Hexagonal Y5AlP6 from first principles

This crystal was modelled from In5AlN6 (P3m1; itself made from InN by substitution) by replacing In by Y, then replacing N by P.

VASP relaxed the cell in PBEsol, with PBE PAW potentials (Al, P, Y_sv), a 520 eV cutoff, Gaussian smearing of 0.02 eV. A copy was also relaxed with the machine-learned potential PET-MAD-S 1.6+D3(BJ).

Computing times, on virtual CPUs of a shared server
Method | k-points | One run
PBEsol (VASP) | 7×7×2 | 5.1 min on 1 CPU
r2SCAN (VASP) | 7×7×2 | 7 min on 2 CPUs
PET-MAD-S 1.6+D3(BJ) | n/a | under 1 s on 1 CPU
One run is the wall time to compute the 12-atom cell from scratch, at fixed geometry with those k-points, plus any analysis of its bands, orbitals and charges, which differs between methods.

A machine-learned potential finds that this structure, once disturbed, distorts and gains at least 25 meV per atom. The formation energy's elemental references include orthorhombic P.

The crystal is hexagonal (P-6m2). Its primitive cell in POSCAR format:
Y5AlP6
1.0
4.6863 0 0
-2.3431 -4.0584 0
0 0 -16.3972
P Al Y
6 1 5
Direct
0.3333 0.6667 0.6847
0.6667 0.3333 0.8533
0.3333 0.6667 0.3533
0.6667 0.3333 0.5109
0.3333 0.6667 0.0219
0.6667 0.3333 0.1957
0.6667 0.3333 0.3533
0.3333 0.6667 0.8533
0.6667 0.3333 0.024
0.3333 0.6667 0.5163
0.6667 0.3333 0.6827
0.3333 0.6667 0.1904

Y has 5 P at 2.67 to 2.82 Å; Al has 5 P at 2.58 to 2.71 Å.

Method | Formation energy (eV/atom) | Volume per atom (Å³) | Bulk modulus (GPa)
PBEsol | −1.122 | 25.99 | n/a
PET-MAD-S 1.6+D3(BJ) | −1.348 | 26.54 | 69

It has no band gap in PBEsol.

At 0 K, PET-MAD-S 1.6+D3(BJ) finds no imaginary vibration in a supercell of 48 atoms.